CaZnMo2O8 (I-4)

This crystal was modelled from CaMoO4 (I41/a) by replacing 50% of the Ca by Zn in an ordered pattern.

The geometry is from r2SCAN (our DFT code, 500 eV cutoff) under symmetry constraints. Single-point runs followed with the hybrid HSE06 (VASP). Values from PBEsol (our DFT code) follow a separate relaxation.

Computing times, on virtual CPUs of a shared AMD EPYC server
Method | k-points | One run
r2SCAN (our DFT code) | 6×6×6 | 60 s on 1 CPU
PBEsol (our DFT code) | 6×6×6 | 30 s on 1 CPU
r2SCAN (our DFT code, second run) | 6×6×6 | 34 s on 1 CPU
HSE06 (VASP) | 3×3×3 | not given
DD-RSH-CAM (VASP) | 3×3×3 | not given
RPA@r2SCAN (VASP) | n/a | not given
One run is the wall time to compute the 12-atom cell from scratch, at fixed geometry with those k-points, plus any analysis of its bands, orbitals and charges, which differs between methods. One run of DD-RSH-CAM (VASP) leaves out the run for its permittivity. The RPA's time for a cell covers about twenty starts of its program, on the primitive cell and several k-meshes, which count as one run.

A machine-learned potential finds that this structure, once disturbed, distorts and gains at least 21 meV per atom.

Property | r2SCAN | HSE06 | PBEsol
Band gap (eV) | 2.82 | 3.85 | 2.31
Formation energy (eV/atom) | −2.296 | n/a | −2.145
Volume per atom (Å³) | 11.85 | n/a | 11.69
Harmonic-mean electron mass (m_e) | 1.373 | n/a | 1.166
Long-wavelength refractive index | 2.09 | n/a | 2.21

In r2SCAN the gap is nearly direct; the valence edge is mainly O p; the conduction edge is mainly Mo d and Zn s. The hybrid DD-RSH-CAM in the program VASP disagrees on the band gap, giving 5.12 eV.

At 0 K, r2SCAN finds a vibration that is very soft or unstable. The RPA's numerical error is about 5 meV per atom in a crystal with a clear gap and 15 in one without, or at times three times that, so it doesn't resolve smaller differences. In RPA@r2SCAN (VASP), at the r2SCAN geometry, this crystal's formation energy from the elements is −2.185 eV/atom.

The crystal is tetragonal (I-4). Its primitive cell in POSCAR format:
CaZnMo2O8
1.0
0 -5.0821 0
-5.0821 0 0
2.5411 -2.5411 -5.5075
O Zn Ca Mo
8 1 1 2
Direct
0.5809 0.9968 0.3331
0.162 0.7429 0.1786
0.4357 0.162 0.8214
0.3363 0.5809 0.6669
0.086 0.3363 0.3331
0.6594 0.4357 0.1786
0.7429 0.6594 0.8214
0.9968 0.086 0.6669
0.75 0.75 0.5
0 0 0
0.25 0.25 0.5
0.5 0.5 0

Ca has 8 O at 2.39 to 2.40 Å; Zn has 8 O at 2.30 to 2.32 Å; Mo has 4 O at 1.78 Å.